Relaxed structures: Cu2GeS3

In Cu2GeS3, one Ge atom in 5 was replaced by Be, Na or Rh. All runs used one cell of 30 atoms, in which the atoms and the lattice relaxed.

Cu2GeS3 (Imm2), relaxed in r2SCAN+D3(BJ):
{"group": "Imm2", "cell": {"a": 3.722, "b": 11.045, "c": 5.249}, "sites": [["Cu", "4d", 0, 0.3336, 0.9997], ["Ge", "2a", 0, 0, 0.9696], ["S", "2b", 0, 0.5, 0.7416], ["S", "4d", 0, 0.1681, 0.7439]]}

Cu2GeS3 (Imm2), relaxed in HSEsol:
{"group": "Imm2", "cell": {"a": 3.688, "b": 11.046, "c": 5.29}, "sites": [["Cu", "4d", 0, 0.3342, 0.9993], ["Ge", "2a", 0, 0, 0.9676], ["S", "2b", 0, 0.5, 0.7359], ["S", "4d", 0, 0.1668, 0.7481]]}

Be substituting for Ge in Cu2GeS3 (Imm2), 1 in 5, relaxed in r2SCAN:
30
Lattice="5.4649 5.5286 -2.6601 -5.4649 5.5286 2.6601 7.2891 0 5.3256" pbc="T T T"
S 3.62 5.529 -1.38
Cu 3.698 3.667 0.033
Cu 3.698 7.39 0.033
S -1.814 3.664 1.298
S 1.829 3.673 1.305
S -1.814 7.393 1.298
S 1.829 7.385 1.305
S 5.463 3.795 1.396
S 5.463 7.262 1.396
Ge -1.805 5.529 2.498
Ge 1.91 5.529 2.537
Be 5.465 5.529 2.51
Ge 9.024 5.529 2.529
Cu 5.46 1.928 2.627
Cu 5.46 9.129 2.627
Cu 1.759 1.882 2.695
Cu 1.759 9.175 2.695
S 0.022 5.529 3.944
S 3.726 5.529 3.88
S 7.21 5.529 3.876
S 3.636 1.855 3.954
S 7.284 1.866 3.957
S -3.647 5.529 3.951
S 3.636 9.202 3.954
S 7.284 9.191 3.957
Cu 3.652 3.699 5.281
Cu 7.303 3.715 5.285
Cu 7.303 7.342 5.285
Cu 3.652 7.358 5.281
Ge 1.808 5.529 7.817

Be substituting for Ge in Cu2GeS3 (Imm2), 1 in 5, relaxed in PBEsol:
30
Lattice="5.4428 5.4907 -2.6313 -5.4428 5.4907 2.6313 7.2606 0 5.2698" pbc="T T T"
S 3.6 5.491 -1.332
S 7.253 5.491 -1.315
Cu 3.68 3.652 0.028
Cu 3.68 7.329 0.028
S -1.806 3.614 1.273
S 1.818 3.625 1.277
S -1.806 7.368 1.273
S 1.818 7.356 1.277
S 5.441 3.766 1.379
S 5.441 7.216 1.379
Ge -1.798 5.491 2.478
Ge 1.906 5.491 2.51
Be 5.444 5.491 2.501
Ge 8.986 5.491 2.503
Cu 5.44 1.899 2.587
Cu 5.44 9.082 2.587
Cu 1.755 1.856 2.658
Cu 1.755 9.126 2.658
S 3.625 1.866 3.896
S 7.257 1.876 3.898
S 0.029 5.491 3.937
S 3.735 5.491 3.858
S 7.159 5.491 3.854
S 3.625 9.115 3.896
S 7.257 9.105 3.898
Cu 3.64 3.677 5.227
Cu 7.27 3.689 5.228
Cu 3.64 7.304 5.227
Cu 7.27 7.292 5.228
Ge 1.802 5.491 7.738

Be substituting for Ge in Cu2GeS3 (Imm2), 1 in 5, relaxed in r2SCAN+D3(BJ):
30
Lattice="5.4257 5.4968 -2.6469 -5.4257 5.4968 2.6469 7.2362 0 5.2979" pbc="T T T"
S 3.593 5.497 -1.369
Cu 3.672 3.651 0.028
Cu 3.672 7.343 0.028
S -1.8 3.638 1.292
S 1.816 3.649 1.297
S 1.816 7.345 1.297
S -1.8 7.355 1.292
S 5.423 3.774 1.392
S 5.423 7.219 1.392
Ge -1.792 5.497 2.487
Ge 1.897 5.497 2.525
Be 5.425 5.497 2.505
Ge 8.957 5.497 2.516
Cu 5.421 1.91 2.607
Cu 5.421 9.083 2.607
Cu 1.744 1.868 2.676
Cu 1.744 9.125 2.676
S 3.61 1.847 3.932
S 7.232 1.858 3.936
S -3.621 5.497 3.937
S 0.023 5.497 3.93
S 3.704 5.497 3.863
S 7.152 5.497 3.858
S 3.61 9.147 3.932
S 7.232 9.136 3.936
Cu 3.627 3.679 5.252
Cu 7.25 3.695 5.255
Cu 3.627 7.315 5.252
Cu 7.25 7.299 5.255
Ge 1.794 5.497 7.778

Be substituting for Ge in Cu2GeS3 (Imm2), 1 in 5, relaxed in HSEsol:
30
Lattice="5.3689 5.5025 -2.6677 -5.3689 5.5025 2.6677 7.1634 0 5.3456" pbc="T T T"
S 3.559 5.503 -1.418
Cu 3.649 3.642 0.028
Cu 3.649 7.363 0.028
S -1.777 3.66 1.314
S 1.814 3.668 1.326
S -1.777 7.345 1.314
S 1.814 7.337 1.326
S 5.366 3.782 1.425
S 5.366 7.223 1.425
Ge -1.773 5.503 2.495
Ge 1.883 5.503 2.548
Be 5.374 5.503 2.531
Ge 8.864 5.503 2.536
Cu 5.357 1.923 2.641
Cu 5.357 9.082 2.641
Cu 1.712 1.891 2.703
Cu 1.712 9.114 2.703
S -3.588 5.503 3.926
S 0.018 5.503 3.928
S 3.662 5.503 3.884
S 7.091 5.503 3.879
S 3.557 1.833 3.983
S 7.152 1.846 3.992
S 3.557 9.172 3.983
S 7.152 9.159 3.992
Cu 3.587 3.689 5.291
Cu 7.193 3.709 5.299
Cu 3.587 7.316 5.291
Cu 7.193 7.296 5.299
Ge 1.775 5.503 7.831

Be substituting for Ge in Cu2GeS3 (Imm2), 1 in 5, relaxed in HSE06:
30
Lattice="5.4313 5.5688 -2.7054 -5.4313 5.5688 2.7054 7.2459 0 5.4196" pbc="T T T"
S 3.601 5.569 -1.462
Cu 3.693 3.671 0.044
Cu 3.693 7.467 0.044
S -1.796 3.717 1.337
S -1.796 7.421 1.337
S 1.834 3.724 1.351
S 5.427 3.838 1.449
S 5.427 7.3 1.449
S 1.834 7.413 1.351
Ge -1.793 5.569 2.523
Ge 1.902 5.569 2.58
Be 5.435 5.569 2.557
Ge 8.967 5.569 2.567
Cu 5.42 1.971 2.694
Cu 5.42 9.166 2.694
Cu 1.727 1.935 2.759
Cu 1.727 9.203 2.759
S 3.698 5.569 3.917
S 7.178 5.569 3.912
S 3.597 1.843 4.045
S -3.629 5.569 3.955
S 0.016 5.569 3.959
S 3.597 9.295 4.045
S 7.238 1.856 4.053
S 7.238 9.282 4.053
Cu 3.63 3.736 5.362
Cu 7.275 3.757 5.369
Cu 3.63 7.401 5.362
Cu 7.275 7.38 5.369
Ge 1.796 5.569 7.935

Na substituting for Ge in Cu2GeS3 (Imm2), 1 in 5, relaxed in r2SCAN:
30
Lattice="5.6267 5.5901 -2.6656 -5.6267 5.5901 2.6656 7.503 0 5.333" pbc="T T T"
S 3.824 5.59 -1.384
Cu 3.817 3.658 -0.05
Cu 3.817 7.522 -0.05
Cu 0.058 3.706 0.041
Cu 0.058 7.475 0.041
S 5.649 3.543 1.164
S -1.91 3.743 1.205
S -1.91 7.437 1.205
S 5.649 7.637 1.164
S 1.961 3.721 1.29
S 1.961 7.459 1.29
Ge -1.912 5.59 2.459
Cu 5.6 1.888 2.621
Ge 1.873 5.59 2.552
Ge 9.403 5.59 2.587
Cu 5.6 9.292 2.621
Cu 1.88 1.926 2.666
Na 5.603 5.59 2.741
Cu 1.88 9.254 2.666
S -3.737 5.59 3.93
S -0.087 5.59 3.889
S 3.756 1.846 3.967
S 7.439 1.898 4
S 3.756 9.335 3.967
S 7.439 9.282 4
S 3.402 5.59 4.117
S 7.813 5.59 4.104
Cu 3.673 3.663 5.324
Cu 3.673 7.517 5.324
Ge 1.884 5.59 7.831

Na substituting for Ge in Cu2GeS3 (Imm2), 1 in 5, relaxed in PBEsol:
30
Lattice="5.6012 5.553 -2.64 -5.6012 5.553 2.64 7.4674 0 5.2783" pbc="T T T"
S 3.804 5.553 -1.337
Cu 3.793 3.642 -0.06
Cu 3.793 7.464 -0.06
Cu 0.05 3.679 0.045
Cu 0.05 7.427 0.045
S 5.624 3.495 1.135
S 5.624 7.611 1.135
S -1.902 3.696 1.183
S -1.902 7.41 1.183
S 1.952 3.673 1.256
S 1.952 7.433 1.256
Ge -1.903 5.553 2.448
Ge 1.864 5.553 2.524
Cu 1.877 1.895 2.623
Cu 5.576 1.857 2.599
Ge 9.358 5.553 2.563
Cu 1.877 9.211 2.623
Cu 5.576 9.249 2.599
Na 5.574 5.553 2.69
S 3.737 1.857 3.912
S 7.405 1.91 3.943
S -3.721 5.553 3.937
S -0.076 5.553 3.891
S 3.737 9.249 3.912
S 7.405 9.196 3.943
S 3.401 5.553 4.101
S 7.758 5.553 4.089
Cu 3.656 3.641 5.276
Cu 3.656 7.465 5.276
Ge 1.878 5.553 7.758

Na substituting for Ge in Cu2GeS3 (Imm2), 1 in 5, relaxed in r2SCAN+D3(BJ):
30
Lattice="5.5915 5.553 -2.6511 -5.5915 5.553 2.6511 7.4555 0 5.3023" pbc="T T T"
S 3.8 5.553 -1.375
Cu 3.793 3.642 -0.054
Cu 3.793 7.464 -0.054
Cu 0.056 3.68 0.044
Cu 0.056 7.426 0.044
S 5.615 3.534 1.162
S -1.899 3.713 1.199
S -1.899 7.393 1.199
S 5.615 7.572 1.162
S 1.951 3.692 1.28
S 1.951 7.414 1.28
Ge -1.901 5.553 2.448
Ge 1.861 5.553 2.536
Cu 1.868 1.903 2.643
Cu 5.566 1.875 2.603
Ge 9.344 5.553 2.569
Cu 1.868 9.203 2.643
Cu 5.566 9.231 2.603
Na 5.565 5.553 2.744
S 3.732 1.836 3.939
S -3.716 5.553 3.912
S -0.086 5.553 3.872
S 3.732 9.27 3.939
S 7.391 1.892 3.974
S 7.391 9.214 3.974
S 3.381 5.553 4.099
S 7.762 5.553 4.083
Cu 3.651 3.635 5.293
Cu 3.651 7.47 5.293
Ge 1.873 5.553 7.784

Na substituting for Ge in Cu2GeS3 (Imm2), 1 in 5, relaxed in HSEsol:
30
Lattice="5.5544 5.5433 -2.6654 -5.5544 5.5433 2.6654 7.415 0 5.3502" pbc="T T T"
S 3.781 5.543 -1.412
Cu 3.772 3.627 -0.06
Cu 3.772 7.46 -0.06
Cu 0.073 3.676 0.052
Cu 0.073 7.411 0.052
S 5.579 3.504 1.172
S -1.887 3.723 1.214
S -1.887 7.363 1.214
S 5.579 7.582 1.172
S 1.95 3.703 1.317
S 1.95 7.384 1.317
Ge -1.89 5.543 2.448
Cu 5.522 1.874 2.639
Ge 1.851 5.543 2.567
Ge 9.295 5.543 2.602
Cu 5.522 9.212 2.639
Cu 1.864 1.907 2.665
Cu 1.864 9.18 2.665
Na 5.545 5.543 2.759
S -3.695 5.543 3.89
S -0.096 5.543 3.865
S 3.705 1.815 3.994
S 7.343 1.874 4.031
S 7.343 9.212 4.031
S 3.705 9.271 3.994
S 3.354 5.543 4.123
S 7.738 5.543 4.115
Cu 3.626 3.632 5.336
Cu 3.626 7.455 5.336
Ge 1.865 5.543 7.835

Na substituting for Ge in Cu2GeS3 (Imm2), 1 in 5, relaxed in HSE06:
30
Lattice="5.5738 5.6448 -2.7254 -5.5738 5.6448 2.7254 7.4317 0 5.4508" pbc="T T T"
S 3.795 5.645 -1.483
Cu 3.78 3.675 -0.074
Cu 3.78 7.614 -0.074
Cu 0.099 3.745 0.043
Cu 0.099 7.544 0.043
S 5.578 3.58 1.223
S -1.878 3.809 1.238
S -1.878 7.481 1.238
S 5.578 7.71 1.223
S 1.981 3.796 1.356
S 1.981 7.493 1.356
Ge -1.891 5.645 2.472
Ge 1.856 5.645 2.625
Ge 9.301 5.645 2.646
Cu 1.854 2.01 2.748
Cu 5.531 1.967 2.73
Cu 1.854 9.28 2.748
Cu 5.531 9.323 2.73
Na 5.545 5.645 2.788
S -3.709 5.645 3.921
S -0.105 5.645 3.89
S 3.691 1.83 4.086
S 7.364 1.894 4.115
S 7.364 9.396 4.115
S 3.691 9.46 4.086
S 3.354 5.645 4.2
S 7.754 5.645 4.175
Cu 3.636 3.697 5.425
Cu 3.636 7.593 5.425
Ge 1.865 5.645 7.975

Rh substituting for Ge in Cu2GeS3 (Imm2), 1 in 5, relaxed in r2SCAN:
30
Lattice="5.643 5.5263 -2.6208 -5.643 5.5263 2.6208 7.5226 0 5.2385" pbc="T T T"
S 3.825 5.526 -1.351
Cu 3.831 3.628 0.034
Cu 3.831 7.425 0.034
S -1.879 3.674 1.234
S -1.879 7.378 1.234
S 1.892 3.671 1.26
S 5.647 3.757 1.323
S 5.647 7.296 1.323
S 1.892 7.382 1.26
Ge -1.914 5.526 2.449
Ge 1.853 5.526 2.495
Ge 9.457 5.526 2.488
Cu 5.627 1.901 2.557
Cu 5.627 9.151 2.557
Cu 1.822 1.898 2.665
Rh 5.643 5.526 2.716
Cu 1.822 9.155 2.665
S 7.642 5.526 3.837
S 3.763 1.848 3.87
S 7.503 1.861 3.872
S -3.774 5.526 3.88
S -0.059 5.526 3.871
S 3.654 5.526 3.854
S 3.763 9.205 3.87
S 7.503 9.191 3.872
Cu 3.733 3.692 5.21
Cu 7.552 3.718 5.204
Cu 7.552 7.335 5.204
Cu 3.733 7.36 5.21
Ge 1.888 5.526 7.692

Rh substituting for Ge in Cu2GeS3 (Imm2), 1 in 5, relaxed in PBEsol:
30
Lattice="5.6151 5.4899 -2.5925 -5.6151 5.4899 2.5925 7.4903 0 5.1926" pbc="T T T"
S 3.794 5.49 -1.303
Cu 3.806 3.611 0.017
Cu 3.806 7.368 0.017
S -1.869 3.633 1.207
S 1.892 3.632 1.233
S -1.869 7.347 1.207
S 1.892 7.348 1.233
S 1.855 0 1.285
S 5.619 3.701 1.29
S 5.619 7.279 1.29
Ge -1.899 5.49 2.438
Cu 5.599 1.87 2.547
Ge 1.877 5.49 2.49
Ge 9.385 5.49 2.488
Cu 5.599 9.11 2.547
Cu 1.825 1.876 2.622
Rh 5.619 5.49 2.627
Cu 1.825 9.104 2.622
S 3.739 1.858 3.828
S 7.468 1.874 3.827
S 3.709 5.49 3.843
S 7.542 5.49 3.83
S 3.739 9.122 3.828
S 7.468 9.106 3.827
S -0.042 5.49 3.865
Cu 3.719 3.669 5.176
Cu 7.521 3.691 5.175
Cu 3.719 7.311 5.176
Cu 7.521 7.289 5.175
Ge 1.878 5.49 7.626

Rh substituting for Ge in Cu2GeS3 (Imm2), 1 in 5, relaxed in r2SCAN+D3(BJ):
30
Lattice="5.6109 5.4973 -2.6033 -5.6109 5.4973 2.6033 7.4809 0 5.206" pbc="T T T"
S 3.804 5.497 -1.336
Cu 3.808 3.612 0.033
Cu 3.808 7.383 0.033
S -1.869 3.651 1.224
S -1.869 7.344 1.224
S 1.882 3.646 1.25
S 5.614 3.737 1.318
S 1.882 7.348 1.25
S 5.614 7.257 1.318
Ge -1.906 5.497 2.432
Cu 5.597 1.885 2.539
Ge 1.836 5.497 2.475
Ge 9.411 5.497 2.472
Cu 5.597 9.11 2.539
Cu 1.812 1.882 2.648
Cu 1.812 9.113 2.648
Rh 5.614 5.497 2.713
S 3.743 1.84 3.843
S 7.461 1.854 3.846
S -0.061 5.497 3.847
S 3.626 5.497 3.832
S 7.608 5.497 3.818
S 7.461 9.141 3.846
S 3.743 9.154 3.843
S -3.753 5.497 3.861
Cu 3.714 3.674 5.174
Cu 7.508 3.697 5.172
Cu 3.714 7.321 5.174
Cu 7.508 7.297 5.172
Ge 1.881 5.497 7.644

Rh substituting for Ge in Cu2GeS3 (Imm2), 1 in 5, relaxed in HSEsol:
30
Lattice="5.592 5.4872 -2.6133 -5.592 5.4872 2.6133 7.4517 0 5.2174" pbc="T T T"
S 3.804 5.487 -1.38
Cu 3.785 3.617 0.061
Cu 3.785 7.357 0.061
S -1.858 3.644 1.248
S -1.858 7.33 1.248
S 1.852 3.638 1.271
S 1.852 7.337 1.271
S 5.591 3.798 1.368
S 5.591 7.176 1.368
Ge -1.902 5.487 2.422
Ge 1.782 5.487 2.448
Ge 9.421 5.487 2.435
Cu 5.586 1.902 2.538
Cu 5.586 9.073 2.538
Cu 1.796 1.87 2.679
Cu 1.796 9.105 2.679
Rh 5.593 5.487 2.82
S 3.74 1.829 3.848
S -3.737 5.487 3.834
S -0.073 5.487 3.829
S 3.548 5.487 3.802
S 7.642 5.487 3.781
S 3.74 9.145 3.848
S 7.441 1.838 3.853
S 7.441 9.136 3.853
Cu 3.712 3.672 5.177
Cu 7.467 3.698 5.166
Cu 3.712 7.302 5.177
Cu 7.467 7.276 5.166
Ge 1.881 5.487 7.643

Rh substituting for Ge in Cu2GeS3 (Imm2), 1 in 5, relaxed in HSE06:
30
Lattice="5.6529 5.5523 -2.6512 -5.6529 5.5523 2.6512 7.5343 0 5.2961" pbc="T T T"
S 3.847 5.552 -1.424
Cu 3.826 3.649 0.073
Cu 3.826 7.455 0.073
S -1.88 3.7 1.271
S 1.869 3.692 1.3
S -1.88 7.405 1.271
S 1.869 7.413 1.3
S 5.65 3.848 1.395
S 5.65 7.256 1.395
Ge -1.923 5.552 2.452
Ge 1.802 5.552 2.483
Ge 9.523 5.552 2.47
Cu 5.648 1.936 2.584
Cu 5.648 9.169 2.584
Cu 1.814 1.905 2.735
Cu 1.814 9.199 2.735
Rh 5.66 5.552 2.853
S 3.588 5.552 3.837
S 7.732 5.552 3.824
S 3.784 1.839 3.914
S 7.526 1.847 3.918
S -3.778 5.552 3.865
S -0.076 5.552 3.866
S 3.784 9.266 3.914
S 7.526 9.257 3.918
Cu 3.753 3.718 5.25
Cu 7.552 3.741 5.243
Cu 3.753 7.386 5.25
Cu 7.552 7.364 5.243
Ge 1.903 5.552 7.751
